Relaxed structures: TaNb7P8

One point defect at a time was put into TaNb7P8: Nb vacancy (site 1 of 4); Ta-on-Nb antisite (site 3 of 4). The perfect cell has 32 atoms. Its lattice was held, and the atoms relaxed.

A neutral Nb vacancy (site 1 of 4) in TaNb7P8 (Cmm2), 32-atom cell, relaxed in r2SCAN:
31
Lattice="6.676 0 0 0 -6.6812 0 -3.338 3.3406 -11.4295" pbc="T T T"
Nb -3.332 -3.343 -11.415
Ta -3.333 0.002 -11.423
Nb -0.006 0.002 -11.415
Ta -0.005 3.338 -11.423
P -0.039 -1.675 -9.511
P 3.377 -1.665 -9.511
P 0.013 1.675 -9.523
P 3.325 1.665 -9.523
Nb -1.672 -3.382 -8.551
Nb 1.671 -3.32 -8.572
Nb -1.666 0.042 -8.551
Nb 1.667 -0.02 -8.572
P 0.019 -3.331 -6.659
P 3.319 -3.332 -6.659
P 0.019 -0.009 -6.659
P 3.319 -0.009 -6.659
Nb 1.669 -1.67 -5.749
Nb -1.669 1.67 -5.733
Nb 1.669 1.67 -5.728
P 5.004 -3.363 -3.85
P 1.672 -3.301 -3.797
P 1.666 -0.04 -3.797
P 5.01 0.022 -3.85
Nb -0.031 -5.007 -2.849
Nb 3.369 -5.015 -2.849
Nb -0.016 -1.673 -2.839
Nb 3.354 -1.667 -2.839
P 1.669 -5.011 -0.958
P 5.007 -5.011 -0.927
P 1.669 -1.67 -0.944
P 5.007 -1.67 -0.93

A neutral Nb vacancy (site 1 of 4) in TaNb7P8 (Cmm2), 32-atom cell, relaxed in PBEsol:
31
Lattice="6.637 0 0 0 -6.6427 0 -3.3185 3.3213 -11.2791" pbc="T T T"
Nb -3.313 -3.324 -11.268
Ta -3.313 0.002 -11.275
Nb -0.006 0.002 -11.268
Ta -0.005 3.319 -11.275
P -0.037 -1.664 -9.381
P 3.356 -1.658 -9.381
P 0.015 1.664 -9.386
P 3.303 1.658 -9.386
Nb 1.661 -3.299 -8.454
Nb 1.657 -0.022 -8.454
Nb -1.661 -3.352 -8.441
Nb -1.657 0.031 -8.441
P 0.002 -3.295 -6.554
P 3.316 -3.295 -6.554
P 0.002 -0.026 -6.554
P 3.316 -0.026 -6.554
Nb 1.659 -1.661 -5.663
Nb -1.659 1.661 -5.663
Nb 1.659 1.661 -5.653
P 4.975 -3.323 -3.826
P 4.98 0.002 -3.826
P 1.662 -3.292 -3.742
P 1.656 -0.03 -3.742
Nb -0.033 -4.979 -2.825
Nb 3.352 -4.985 -2.825
Nb -0.015 -1.663 -2.81
Nb 3.333 -1.658 -2.81
P 1.659 -4.982 -0.95
P 4.978 -4.982 -0.92
P 1.659 -1.661 -0.932
P 4.978 -1.661 -0.921

A neutral Ta-on-Nb antisite (site 3 of 4) in TaNb7P8 (Cmm2), 32-atom cell, relaxed in r2SCAN:
32
Lattice="6.676 0 0 0 -6.6812 0 -3.338 3.3406 -11.4295" pbc="T T T"
Nb -3.335 -3.341 -11.421
Nb 0 0 -11.42
Ta 3.338 0 -11.428
P -0.002 -1.677 -9.519
P 3.34 -1.667 -9.519
P -0.002 1.677 -9.519
P 3.34 1.667 -9.519
Ta -1.672 -3.341 -8.575
Nb 1.672 -3.341 -8.574
Nb -1.666 0 -8.568
Nb 1.667 0 -8.575
P -0.003 -3.341 -6.667
P 3.341 -3.341 -6.667
P 0.002 0 -6.66
P 3.336 0 -6.661
Nb -1.669 -1.668 -5.716
Nb 1.669 -1.671 -5.716
Nb -1.669 1.668 -5.716
Nb 1.669 1.671 -5.716
P 1.672 -3.341 -3.804
P 5.004 -3.341 -3.804
P 1.666 0 -3.803
P 5.01 0 -3.803
Nb 0 -5.007 -2.854
Nb 3.338 -5.014 -2.854
Nb 0 -1.674 -2.854
Nb 3.338 -1.667 -2.854
P 1.669 -5.009 -0.943
P 5.007 -5.012 -0.94
P 1.669 -1.672 -0.943
P 5.007 -1.669 -0.94
Ta 3.334 0 0

A neutral Ta-on-Nb antisite (site 3 of 4) in TaNb7P8 (Cmm2), 32-atom cell, relaxed in PBEsol:
32
Lattice="6.637 0 0 0 -6.6427 0 -3.3185 3.3213 -11.2791" pbc="T T T"
Nb -3.316 -3.321 -11.275
Nb 0 0 -11.274
P 0 -1.664 -9.39
P 3.319 -1.658 -9.39
P 0 1.664 -9.39
P 3.319 1.658 -9.39
Ta -1.662 -3.321 -8.464
Nb 1.662 -3.321 -8.462
Nb -1.657 0 -8.458
Nb 1.657 0 -8.463
P -0.001 -3.321 -6.573
P 3.32 -3.321 -6.572
P 0.002 0 -6.569
P 3.317 0 -6.569
Nb -1.659 -1.659 -5.644
Nb 1.659 -1.661 -5.643
Nb -1.659 1.659 -5.644
Nb 1.659 1.661 -5.643
P 1.662 -3.321 -3.751
P 4.975 -3.321 -3.751
P 1.656 0 -3.75
P 4.981 0 -3.751
Nb 0 -4.979 -2.821
Nb 3.319 -4.985 -2.821
Nb 0 -1.664 -2.821
Nb 3.319 -1.658 -2.821
P 1.659 -4.98 -0.93
P 4.978 -4.983 -0.928
P 1.659 -1.662 -0.93
P 4.978 -1.66 -0.928
Ta 0 -3.321 -0.002
Ta 3.316 0 -0.003
